Relaxed structures: WMo2Ge6

One point defect at a time was put into WMo2Ge6: W-on-Ge antisite (next to 5 Ge, 3 Mo and 2 W); Mo-on-Ge antisite (next to 5 Ge and 5 Mo). The perfect cell has 27 atoms. Its lattice was held, and the atoms relaxed.

WMo2Ge6 (C2/m), relaxed in PBEsol (Quantum ESPRESSO):
{"group": "C2/m", "cell": {"a": 8.822, "b": 3.297, "c": 9.895, "beta": 111.95}, "sites": [["Ge", "4i", 0.1621, 0.5, 0.5535], ["Ge", "4i", 0.1624, 0.5, 0.2217], ["Ge", "4i", 0.1626, 0.5, 0.8871], ["Mo", "4i", 0.0001, 0, 0.6666], ["W", "2a", 0, 0, 0]]}

A neutral W-on-Ge antisite (next to 5 Ge, 3 Mo and 2 W) in WMo2Ge6 (C2/m), 27-atom cell, relaxed in PBEsol (Quantum ESPRESSO):
27
Lattice="4.4112 4.9459 0.0094 -4.4112 4.9459 -0.0094 -3.719 0 9.17" pbc="T T T"
W 4.384 4.946 0.032
Ge -1.867 1.648 1.038
Ge -1.881 4.946 1.033
Ge -1.867 8.244 1.038
Ge 0.605 4.946 2.048
Ge 0.605 1.648 2.053
Ge 0.605 8.244 2.053
Mo 3.148 4.946 3.041
Mo -1.234 3.29 3.07
Mo -1.234 6.601 3.07
Ge -3.083 1.641 4.088
Ge -3.104 4.946 4.073
Ge -3.083 8.251 4.088
Ge -0.601 1.642 5.06
Ge -0.626 4.946 5.061
Ge -0.601 8.25 5.06
Mo -2.494 3.315 6.113
Mo -6.798 4.946 6.125
Mo -2.494 6.577 6.113
Ge -4.346 1.646 7.128
W -4.311 4.946 7.105
Ge -4.346 8.246 7.128
Ge -1.854 1.635 8.146
Ge -1.854 8.257 8.146
Ge -1.865 4.946 8.151
W -3.729 3.303 9.163
W -3.729 6.589 9.163

A neutral Mo-on-Ge antisite (next to 5 Ge and 5 Mo) in WMo2Ge6 (C2/m), 27-atom cell, relaxed in PBEsol (Quantum ESPRESSO):
27
Lattice="4.4112 4.9459 0.0094 -4.4112 4.9459 -0.0094 -3.719 0 9.17" pbc="T T T"
W 0.006 3.29 0.019
W 0.006 6.602 0.019
Ge -1.849 1.641 1.031
Ge -1.87 4.946 1.015
Ge -1.849 8.251 1.031
Ge 0.636 1.645 2.018
Ge 0.612 4.946 2.03
Ge 0.636 8.247 2.018
Mo -1.262 3.317 3.062
Mo -5.554 4.946 3.052
Mo -1.262 6.575 3.062
Mo -3.073 4.946 4.027
Ge -3.108 1.648 4.094
Ge -3.108 8.244 4.094
Ge -0.609 1.631 5.083
Ge -0.649 4.946 5.1
Ge -0.609 8.261 5.083
Mo -2.488 3.3 6.117
Mo 1.906 4.946 6.147
Mo -2.488 6.592 6.117
Ge -4.34 1.65 7.138
Ge -4.349 4.946 7.123
Ge -4.34 8.242 7.138
Ge -1.866 1.649 8.149
Ge -1.866 8.243 8.149
Ge -1.872 4.946 8.151
W 0.672 4.946 9.152
